Relaxed structures: Zr6CoSi2

In Zr6CoSi2, one Co atom in 6 was replaced by Zn or Pt. All runs used one cell of 54 atoms, in which the atoms and the lattice relaxed.

Zr6CoSi2 (P31m), relaxed in r2SCAN:
{"group": "P31m", "cell": {"a": 7.526, "c": 3.522}, "sites": [["Co", "1a", 0, 0, 0.0007], ["Si", "2b", "1/3", "2/3", 0.5001], ["Zr", "3c", 0, 0.4133, 0], ["Zr", "3c", 0, 0.7502, 0.4997]]}

Zr6CoSi2 (P31m), relaxed in PBEsol:
{"group": "P31m", "cell": {"a": 7.438, "c": 3.492}, "sites": [["Co", "1a", 0, 0, 0.9992], ["Si", "2b", "1/3", "2/3", 0.4999], ["Zr", "3c", 0, 0.2511, 0.5004], ["Zr", "3c", 0, 0.5859, 0]]}

Zr6CoSi2 (P31m), relaxed in r2SCAN+rVV10:
{"group": "P31m", "cell": {"a": 7.51, "c": 3.508}, "sites": [["Co", "1a", 0, 0, 0.0006], ["Si", "2b", "1/3", "2/3", 0.5001], ["Zr", "3c", 0, 0.413, 0], ["Zr", "3c", 0, 0.75, 0.4997]]}

Zr6CoSi2 (P31m), relaxed in HSE06:
{"group": "P31m", "cell": {"a": 7.582, "c": 3.444}, "sites": [["Co", "1a", 0, 0, 0], ["Si", "2b", "1/3", "2/3", 0.5007], ["Zr", "3c", 0, 0.4123, 0.0003], ["Zr", "3c", 0, 0.7511, 0.4993]]}

Zn substituting for Co in Zr6CoSi2 (P31m), 1 in 6, relaxed in r2SCAN:
{"group": "R3m", "cell": {"a": 12.988, "c": 21.424}, "sites": [["Co", "3a", 0, 0, 0.1721], ["Co", "3a", 0, 0, 0.3321], ["Co", "3a", 0, 0, 0.5008], ["Co", "3a", 0, 0, 0.6676], ["Co", "3a", 0, 0, 0.8274], ["Si", "18c", 0.0004, 0.3349, 0.7493], ["Si", "18c", 0.001, 0.3336, 0.5839], ["Zn", "3a", 0, 0, 0], ["Zr", "9b", 0.0522, 0.5261, 0.3333], ["Zr", "9b", 0.0548, 0.5274, 0.8342], ["Zr", "9b", 0.0579, 0.5289, 0.9999], ["Zr", "9b", 0.0584, 0.5292, 0.4995], ["Zr", "9b", 0.0604, 0.5302, 0.1661], ["Zr", "9b", 0.064, 0.532, 0.6668], ["Zr", "9b", 0.1655, 0.0828, 0.585], ["Zr", "9b", 0.1659, 0.083, 0.4155], ["Zr", "9b", 0.1669, 0.0835, 0.092], ["Zr", "9b", 0.1676, 0.0838, 0.9085], ["Zr", "9b", 0.1693, 0.0846, 0.2512], ["Zr", "9b", 0.1693, 0.0846, 0.7481]]}

Zn substituting for Co in Zr6CoSi2 (P31m), 1 in 6, relaxed in PBEsol:
{"group": "R3m", "cell": {"a": 12.86, "c": 21.174}, "sites": [["Co", "3a", 0, 0, 0.1721], ["Co", "3a", 0, 0, 0.3323], ["Co", "3a", 0, 0, 0.5008], ["Co", "3a", 0, 0, 0.6674], ["Co", "3a", 0, 0, 0.8273], ["Si", "18c", 0.0003, 0.3348, 0.7493], ["Si", "18c", 0.0011, 0.3337, 0.5839], ["Zn", "3a", 0, 0, 0.0001], ["Zr", "9b", 0.052, 0.526, 0.3333], ["Zr", "9b", 0.0546, 0.5273, 0.8343], ["Zr", "9b", 0.0575, 0.5288, 0.9998], ["Zr", "9b", 0.0579, 0.529, 0.4995], ["Zr", "9b", 0.0597, 0.5299, 0.1662], ["Zr", "9b", 0.0636, 0.5318, 0.6668], ["Zr", "9b", 0.1666, 0.0833, 0.5848], ["Zr", "9b", 0.1668, 0.0834, 0.4157], ["Zr", "9b", 0.1679, 0.0839, 0.0918], ["Zr", "9b", 0.1682, 0.0841, 0.9086], ["Zr", "9b", 0.17, 0.085, 0.2515], ["Zr", "9b", 0.1701, 0.085, 0.7479]]}

Zn substituting for Co in Zr6CoSi2 (P31m), 1 in 6, relaxed in r2SCAN+rVV10:
{"group": "R3m", "cell": {"a": 12.96, "c": 21.347}, "sites": [["Co", "3a", 0, 0, 0.1722], ["Co", "3a", 0, 0, 0.3321], ["Co", "3a", 0, 0, 0.5007], ["Co", "3a", 0, 0, 0.6676], ["Co", "3a", 0, 0, 0.8274], ["Si", "18c", 0.0004, 0.3349, 0.7493], ["Si", "18c", 0.0011, 0.3336, 0.5839], ["Zn", "3a", 0, 0, 0], ["Zr", "9b", 0.0524, 0.5262, 0.3333], ["Zr", "9b", 0.055, 0.5275, 0.8342], ["Zr", "9b", 0.058, 0.529, 0.9999], ["Zr", "9b", 0.0585, 0.5293, 0.4995], ["Zr", "9b", 0.0605, 0.5303, 0.1662], ["Zr", "9b", 0.0641, 0.5321, 0.6668], ["Zr", "9b", 0.1657, 0.0828, 0.5849], ["Zr", "9b", 0.1661, 0.083, 0.4156], ["Zr", "9b", 0.167, 0.0835, 0.0919], ["Zr", "9b", 0.1676, 0.0838, 0.9086], ["Zr", "9b", 0.1694, 0.0847, 0.7481], ["Zr", "9b", 0.1694, 0.0847, 0.2513]]}

Zn substituting for Co in Zr6CoSi2 (P31m), 1 in 6, relaxed in HSE06:
{"group": "R3m", "cell": {"a": 13.087, "c": 20.959}, "sites": [["Co", "3a", 0, 0, 0.173], ["Co", "3a", 0, 0, 0.3327], ["Co", "3a", 0, 0, 0.5008], ["Co", "3a", 0, 0, 0.6662], ["Co", "3a", 0, 0, 0.8274], ["Si", "18c", 0.001, 0.3323, 0.0824], ["Si", "18c", 0.0012, 0.3338, 0.5841], ["Zn", "3a", 0, 0, 0.9999], ["Zr", "9b", 0.0523, 0.5261, 0.3327], ["Zr", "9b", 0.0564, 0.5282, 0.8341], ["Zr", "9b", 0.0586, 0.5293, 0.0009], ["Zr", "9b", 0.059, 0.5295, 0.4996], ["Zr", "9b", 0.0598, 0.5299, 0.1655], ["Zr", "9b", 0.0659, 0.533, 0.667], ["Zr", "9b", 0.1655, 0.0828, 0.5841], ["Zr", "9b", 0.1659, 0.0829, 0.4166], ["Zr", "9b", 0.1665, 0.0833, 0.0932], ["Zr", "9b", 0.1673, 0.0836, 0.9071], ["Zr", "9b", 0.1679, 0.0839, 0.7476], ["Zr", "9b", 0.1689, 0.0844, 0.2519]]}

Pt substituting for Co in Zr6CoSi2 (P31m), 1 in 6, relaxed in r2SCAN:
{"group": "R3m", "cell": {"a": 13.02, "c": 21.335}, "sites": [["Co", "3a", 0, 0, 0.1683], ["Co", "3a", 0, 0, 0.3325], ["Co", "3a", 0, 0, 0.5], ["Co", "3a", 0, 0, 0.667], ["Co", "3a", 0, 0, 0.8315], ["Pt", "3a", 0, 0, 0], ["Si", "18c", 0.0001, 0.3341, 0.7496], ["Si", "18c", 0.0001, 0.3328, 0.5837], ["Zr", "9b", 0.0554, 0.5277, 0.8335], ["Zr", "9b", 0.056, 0.528, 0.3335], ["Zr", "9b", 0.0574, 0.5287, 0.0002], ["Zr", "9b", 0.058, 0.529, 0.501], ["Zr", "9b", 0.0592, 0.5296, 0.6664], ["Zr", "9b", 0.0601, 0.5301, 0.1654], ["Zr", "9b", 0.1655, 0.0827, 0.5841], ["Zr", "9b", 0.1661, 0.0831, 0.4157], ["Zr", "9b", 0.1671, 0.0836, 0.7497], ["Zr", "9b", 0.1673, 0.0836, 0.2505], ["Zr", "9b", 0.1701, 0.0851, 0.0891], ["Zr", "9b", 0.1709, 0.0854, 0.9111]]}

Pt substituting for Co in Zr6CoSi2 (P31m), 1 in 6, relaxed in PBEsol:
{"group": "R3m", "cell": {"a": 12.89, "c": 21.096}, "sites": [["Co", "3a", 0, 0, 0.1684], ["Co", "3a", 0, 0, 0.3327], ["Co", "3a", 0, 0, 0.5001], ["Co", "3a", 0, 0, 0.6668], ["Co", "3a", 0, 0, 0.8313], ["Pt", "3a", 0, 0, 0.0001], ["Si", "18c", 0.0004, 0.3337, 0.2503], ["Si", "18c", 0.0007, 0.3336, 0.083], ["Zr", "9b", 0.0552, 0.5276, 0.8335], ["Zr", "9b", 0.0555, 0.5277, 0.3334], ["Zr", "9b", 0.0572, 0.5286, 0], ["Zr", "9b", 0.0578, 0.5289, 0.5008], ["Zr", "9b", 0.0588, 0.5294, 0.6666], ["Zr", "9b", 0.0596, 0.5298, 0.1656], ["Zr", "9b", 0.1666, 0.0833, 0.5841], ["Zr", "9b", 0.167, 0.0835, 0.4159], ["Zr", "9b", 0.1681, 0.084, 0.7494], ["Zr", "9b", 0.1681, 0.0841, 0.2507], ["Zr", "9b", 0.1713, 0.0856, 0.089], ["Zr", "9b", 0.1717, 0.0858, 0.9113]]}

Pt substituting for Co in Zr6CoSi2 (P31m), 1 in 6, relaxed in r2SCAN+rVV10:
{"group": "R3m", "cell": {"a": 12.995, "c": 21.248}, "sites": [["Co", "3a", 0, 0, 0.1683], ["Co", "3a", 0, 0, 0.3326], ["Co", "3a", 0, 0, 0.5], ["Co", "3a", 0, 0, 0.667], ["Co", "3a", 0, 0, 0.8315], ["Pt", "3a", 0, 0, 0], ["Si", "18c", 0, 0.334, 0.7496], ["Si", "18c", 0.0001, 0.3329, 0.5837], ["Zr", "9b", 0.0557, 0.5279, 0.8335], ["Zr", "9b", 0.0562, 0.5281, 0.3334], ["Zr", "9b", 0.0576, 0.5288, 0.0002], ["Zr", "9b", 0.0582, 0.5291, 0.5009], ["Zr", "9b", 0.0594, 0.5297, 0.6665], ["Zr", "9b", 0.0603, 0.5301, 0.1655], ["Zr", "9b", 0.1657, 0.0828, 0.5841], ["Zr", "9b", 0.1663, 0.0831, 0.4158], ["Zr", "9b", 0.1673, 0.0836, 0.7496], ["Zr", "9b", 0.1674, 0.0837, 0.2506], ["Zr", "9b", 0.1703, 0.0851, 0.0891], ["Zr", "9b", 0.171, 0.0855, 0.9112]]}

Pt substituting for Co in Zr6CoSi2 (P31m), 1 in 6, relaxed in HSE06:
{"group": "R3m", "cell": {"a": 13.135, "c": 20.805}, "sites": [["Co", "3a", 0, 0, 0.1688], ["Co", "3a", 0, 0, 0.3334], ["Co", "3a", 0, 0, 0.5003], ["Co", "3a", 0, 0, 0.666], ["Co", "3a", 0, 0, 0.8316], ["Pt", "3a", 0, 0, 0.9997], ["Si", "18c", 0.0004, 0.3329, 0.5839], ["Si", "18c", 0.0005, 0.3326, 0.0826], ["Zr", "9b", 0.0565, 0.5282, 0.3331], ["Zr", "9b", 0.0569, 0.5285, 0.8336], ["Zr", "9b", 0.058, 0.529, 0.0009], ["Zr", "9b", 0.0582, 0.5291, 0.5011], ["Zr", "9b", 0.06, 0.53, 0.1648], ["Zr", "9b", 0.0616, 0.5308, 0.6663], ["Zr", "9b", 0.1652, 0.0826, 0.5837], ["Zr", "9b", 0.1661, 0.083, 0.7495], ["Zr", "9b", 0.1661, 0.0831, 0.4162], ["Zr", "9b", 0.1667, 0.0834, 0.2511], ["Zr", "9b", 0.1693, 0.0846, 0.09], ["Zr", "9b", 0.1705, 0.0852, 0.9101]]}
